LaNiRuAl2 (P4/nmm)

This crystal was derived from LaNiRuSn2 (P4/nmm) by replacing Sn by Al.

Method
r2SCAN: meta-GGA DFT (VASP), gave the structure
PBEsol: plane-wave DFT (VASP), relaxed for itself
PET-OMat-S: machine-learned potential, relaxed for itself

Computing times, on virtual CPUs of a shared Intel Xeon server
Method | k-points | One run
r2SCAN (VASP) | 7×7×3 | not given
r2SCAN (GPAW) | 7×7×3 | 46 min on 8 CPUs
PBEsol (VASP) | 7×7×3 | not given
PET-OMat-S | n/a | under 1 s on 1 CPU
One run is the wall time to compute the 10-atom cell from scratch, at fixed geometry with those k-points, plus any analysis of its bands, orbitals and charges, which differs between methods.

The properties listed below are for a state with no moment on Ni. The density of states is a broadened average over interpolated bands, and can be 20% or more from the value at the Fermi level itself.

Properties
Formation energy (eV/atom): r2SCAN gives −0.538, PBEsol gives −0.479, PET-OMat-S gives −0.515
Volume per atom (Å³): r2SCAN gives 18.35, PBEsol gives 17.93, PET-OMat-S gives 18.43
Bulk modulus (GPa): PET-OMat-S gives 92
Density of states at E_F (states/eV per atom): r2SCAN gives 0.70, PBEsol gives 0.78

It has no band gap in r2SCAN. r2SCAN-L in the program VASP has no result, as it failed a test of convergence.

Stability
At 0 K, PET-OMat-S finds no imaginary vibration in a supercell of 40 atoms.

Structure
{"space_group": "P4/nmm (No. 129, origin choice 1)", "abc_angstrom": [4.409, 4.409, 9.441], "angles": [90, 90, 90], "sites": [["Ni", "2c", 0, 0.5, 0.3857], ["Ru", "2a", 0, 0, 0], ["Al", "2b", 0, 0, 0.5], ["Al", "2c", 0, 0.5, 0.1233], ["La", "2c", 0.5, 0, 0.2281]]}